Relaxed structures: HgZn3S4

Films of HgZn3S4 with (010) faces were cut to different thicknesses. Each has the bulk's composition, and bare surfaces. Indices refer to the conventional cell of the ordered crystal (Cm). On the hexagonal axes of the simpler crystal in which Zn and Hg aren't told apart, (010) is of the type {11-20}. The in-plane lattice was held at the bulk's, and all atoms relaxed.

HgZn3S4 (Cm), relaxed in PBE (VASP):
{"group": "Cm", "cell": {"a": 14.63, "b": 3.927, "c": 6.839, "beta": 117.6}, "sites": [["Hg", "2a", 0.0037, 0, 0.3362], ["S", "2a", 0.1853, 0.5, 0.0222], ["S", "2a", 0.1994, 0, 0.5306], ["S", "2a", 0.4262, 0, 0.0738], ["S", "2a", 0.4368, 0.5, 0.6206], ["Zn", "2a", 0.245, 0, 0.9138], ["Zn", "2a", 0.2538, 0.5, 0.4181], ["Zn", "2a", 0.4999, 0, 0.8348]]}

The (010) surface of HgZn3S4 (Cm), 3.9 Å film, relaxed in PBE (VASP):
16
Lattice="12.9651 -0.0001 0 -0.0323 6.8389 0 0 0 14.9636" pbc="T T F"
S 4.037 5.747 6.128
S 0.904 0.97 6.257
S 7.566 1.202 6.362
S 10.617 5.778 6.784
Zn 3.095 0.819 6.894
Hg 6.331 5.953 7.088
Zn 12.842 6.012 7.265
Zn 9.58 0.875 7.374
Zn 3.082 4.294 7.59
Zn 6.376 2.592 7.699
Hg 12.83 2.533 7.876
Zn 9.561 4.239 8.07
S 4.151 2.359 8.18
S 1.067 4.621 8.602
S 7.371 4.389 8.707
S 10.536 2.327 8.836

The (010) surface of HgZn3S4 (Cm), 5.9 Å film, relaxed in PBE (VASP):
24
Lattice="12.9651 -0.0001 0 -0.0323 6.8389 0 0 0 16.9273" pbc="T T F"
S 0.942 1.15 6.248
S 7.447 1.385 6.397
S 3.889 5.463 6.408
S 10.579 5.691 6.478
Hg 6.237 6.095 6.722
Zn 3.061 0.685 6.917
Zn 9.588 0.828 6.917
Zn 12.779 6.096 6.882
S 4.126 2.139 8.464
Hg 0.152 2.219 8.464
Zn 6.687 2.279 8.464
S 10.513 2.321 8.464
Zn 3.315 4.464 8.464
S 7.429 4.512 8.464
Zn 9.807 4.628 8.464
S 0.879 4.72 8.464
Zn 3.061 0.685 10.01
Zn 9.588 0.828 10.01
Zn 12.779 6.096 10.045
Hg 6.237 6.095 10.205
S 10.579 5.691 10.45
S 7.447 1.385 10.53
S 3.889 5.463 10.519
S 0.942 1.15 10.679

The (010) surface of HgZn3S4 (Cm), 7.9 Å film, relaxed in PBE (VASP):
32
Lattice="12.9651 -0.0001 0 -0.0323 6.8389 0 0 0 18.8909" pbc="T T F"
S 0.923 1.077 6.183
S 3.875 5.563 6.332
S 7.447 1.34 6.355
S 10.575 5.702 6.586
Hg 6.236 6.056 6.799
Zn 3.048 0.753 6.945
Zn 12.774 6.091 7.017
Zn 9.53 0.807 7.073
Hg 0.064 2.262 8.234
Zn 6.574 2.286 8.308
Zn 3.268 4.519 8.319
S 4.11 2.246 8.39
S 7.42 4.479 8.456
Zn 9.791 4.563 8.464
S 0.87 4.692 8.534
S 10.474 2.273 8.597
S 3.975 5.692 10.294
S 0.953 1.06 10.435
Zn 3.325 1.144 10.427
S 7.369 1.272 10.356
S 10.576 5.666 10.501
Zn 9.766 1.1 10.572
Zn 0.075 5.706 10.583
Hg 6.531 5.682 10.657
Zn 3.032 4.226 11.818
Zn 6.307 2.671 11.874
Zn 9.515 4.173 11.946
Hg 12.735 2.637 12.092
S 4.109 2.282 12.305
S 0.948 4.759 12.536
S 10.374 2.144 12.559
S 7.39 4.496 12.708

The (010) surface of HgZn3S4 (Cm), 9.8 Å film, relaxed in PBE (VASP):
40
Lattice="12.9651 -0.0001 0 -0.0323 6.8389 0 0 0 20.8546" pbc="T T F"
S 0.934 1.107 6.184
S 7.425 1.364 6.39
S 3.821 5.512 6.427
S 10.576 5.711 6.528
Hg 6.158 6.126 6.712
Zn 3.022 0.73 7.003
Zn 9.532 0.806 7.012
Zn 12.772 6.108 6.96
Hg 0.06 2.253 8.269
S 7.419 4.469 8.32
Zn 6.575 2.274 8.399
Zn 9.785 4.601 8.44
S 4.107 2.211 8.465
S 10.465 2.313 8.504
Zn 3.255 4.492 8.454
S 0.854 4.692 8.479
S 0.959 1.061 10.427
Zn 3.331 1.068 10.427
Zn 9.735 1.153 10.427
S 7.347 1.274 10.427
S 3.966 5.607 10.427
Hg 6.566 5.62 10.427
Zn -0.003 5.725 10.427
S 10.549 5.731 10.427
S 4.107 2.211 12.389
S 10.465 2.313 12.35
Zn 3.255 4.492 12.401
Zn 9.785 4.601 12.415
S 0.854 4.692 12.376
Zn 6.575 2.274 12.456
S 7.419 4.469 12.535
Hg 0.06 2.253 12.586
Zn 9.532 0.806 13.843
Zn 3.022 0.73 13.851
Zn 12.772 6.108 13.895
Hg 6.158 6.126 14.142
S 10.576 5.711 14.326
S 3.821 5.512 14.428
S 7.425 1.364 14.464
S 0.934 1.107 14.671
